Relaxed structures: Si3C2

Biaxial strain was applied to Si3C2 in the (0001) plane. Positive strain is tensile. The atoms and the rest of the lattice relaxed, so that the only stress is the imposed one.

Si3C2 (R3m), -1.5% biaxial strain in the (0001) plane, relaxed in rev-vdW-DF2 (VASP):
{"group": "R3m", "cell": {"a": 3.081, "c": 42.649}, "sites": [["C", "3a", 0, 0, 0.0145], ["C", "3a", 0, 0, 0.0525], ["C", "3a", 0, 0, 0.4455], ["C", "3a", 0, 0, 0.8382], ["Si", "3a", 0, 0, 0.1862], ["Si", "3a", 0, 0, 0.2419], ["Si", "3a", 0, 0, 0.4012], ["Si", "3a", 0, 0, 0.6107], ["Si", "3a", 0, 0, 0.6656], ["Si", "3a", 0, 0, 0.7936]]}

Si3C2 (R3m), -3% biaxial strain in the (0001) plane, relaxed in rev-vdW-DF2 (VASP):
{"group": "R3m", "cell": {"a": 3.034, "c": 43.128}, "sites": [["C", "3a", 0, 0, 0.0153], ["C", "3a", 0, 0, 0.0527], ["C", "3a", 0, 0, 0.4452], ["C", "3a", 0, 0, 0.8374], ["Si", "3a", 0, 0, 0.1855], ["Si", "3a", 0, 0, 0.2406], ["Si", "3a", 0, 0, 0.4014], ["Si", "3a", 0, 0, 0.6121], ["Si", "3a", 0, 0, 0.6664], ["Si", "3a", 0, 0, 0.7934]]}

Si3C2 (R3m), -4.5% biaxial strain in the (0001) plane, relaxed in rev-vdW-DF2 (VASP):
{"group": "R3m", "cell": {"a": 2.987, "c": 43.281}, "sites": [["C", "3a", 0, 0, 0.0155], ["C", "3a", 0, 0, 0.0526], ["C", "3a", 0, 0, 0.445], ["C", "3a", 0, 0, 0.8372], ["Si", "3a", 0, 0, 0.1855], ["Si", "3a", 0, 0, 0.2403], ["Si", "3a", 0, 0, 0.4015], ["Si", "3a", 0, 0, 0.6124], ["Si", "3a", 0, 0, 0.6664], ["Si", "3a", 0, 0, 0.7935]]}

Si3C2 (R3m), -4.5% biaxial strain in the (0001) plane, other dimensions held, relaxed in rev-vdW-DF2 (VASP):
{"group": "R3m", "cell": {"a": 2.987, "c": 42.28}, "sites": [["C", "3a", 0, 0, 0.015], ["C", "3a", 0, 0, 0.0526], ["C", "3a", 0, 0, 0.4453], ["C", "3a", 0, 0, 0.8377], ["Si", "3a", 0, 0, 0.1859], ["Si", "3a", 0, 0, 0.2405], ["Si", "3a", 0, 0, 0.4015], ["Si", "3a", 0, 0, 0.612], ["Si", "3a", 0, 0, 0.666], ["Si", "3a", 0, 0, 0.7936]]}
